Relaxed structures: NbRh

Films of NbRh with (001) faces were cut to different thicknesses. Each has the bulk's composition, and bare surfaces. The in-plane lattice was held at the bulk's, and all atoms relaxed.

NbRh (P2/m), relaxed in PBEsol:
{"group": "P2/m", "cell": {"a": 4.832, "b": 2.821, "c": 6.971, "beta": 104.0}, "sites": [["Nb", "1a", 0, 0, 0], ["Nb", "2m", 0.2524, 0, 0.6651], ["Rh", "1e", 0.5, 0.5, 0], ["Rh", "2n", 0.2569, 0.5, 0.3327]]}

The (001) surface of NbRh (P2/m), 4.5 Å film, relaxed in PBEsol:
4
Lattice="4.8319 0 0 0 2.8206 0 0 0 15.2637" pbc="T T F"
Rh 0.365 1.41 6.327
Nb 2.781 0 6.742
Nb 0.365 0 8.522
Rh 2.781 1.41 8.936

The (001) surface of NbRh (P2/m), 4.5 Å film, relaxed in r2SCAN:
4
Lattice="4.8665 0 0 0 2.8384 0 0 0 15.2637" pbc="T T F"
Rh 0.367 1.419 6.325
Nb 2.801 0 6.736
Nb 0.367 0 8.528
Rh 2.801 1.419 8.939

The (001) surface of NbRh (P2/m), 11.3 Å film, relaxed in PBEsol:
10
Lattice="4.8319 0 0 0 2.8206 0 0 0 22.027" pbc="T T F"
Nb 2.59 0 6.458
Rh 0.211 1.41 6.621
Rh 2.347 1.41 8.659
Nb 4.785 0 8.831
Nb 3.145 0 11.014
Rh 0.73 1.41 11.014
Nb 1.506 0 13.196
Rh 3.944 1.41 13.368
Rh 1.248 1.41 15.406
Nb 3.701 0 15.569

The (001) surface of NbRh (P2/m), 11.3 Å film, relaxed in r2SCAN:
10
Lattice="4.8665 0 0 0 2.8384 0 0 0 22.027" pbc="T T F"
Nb 2.469 0 6.409
Rh 0.064 1.419 6.613
Rh 2.346 1.419 8.622
Nb 4.799 0 8.83
Nb 3.168 0 11.014
Rh 0.735 1.419 11.014
Nb 1.537 0 13.197
Rh 3.99 1.419 13.405
Rh 1.406 1.419 15.414
Nb 3.867 0 15.618

The (001) surface of NbRh (P2/m), 18.0 Å film, relaxed in PBEsol:
16
Lattice="4.8319 0 0 0 2.8206 0 0 0 28.7903" pbc="T T F"
Nb 2.935 0 6.588
Rh 0.559 1.41 6.566
Rh 2.408 1.41 8.747
Nb 0.026 0 8.762
Nb 3.142 0 11.02
Rh 0.722 1.41 11
Nb 1.352 0 13.257
Rh 3.819 1.41 13.277
Nb 3.253 0 15.534
Rh 0.785 1.41 15.514
Nb 1.462 0 17.77
Rh 3.883 1.41 17.79
Nb 4.578 0 20.028
Rh 2.197 1.41 20.043
Nb 1.669 0 22.202
Rh 4.046 1.41 22.224
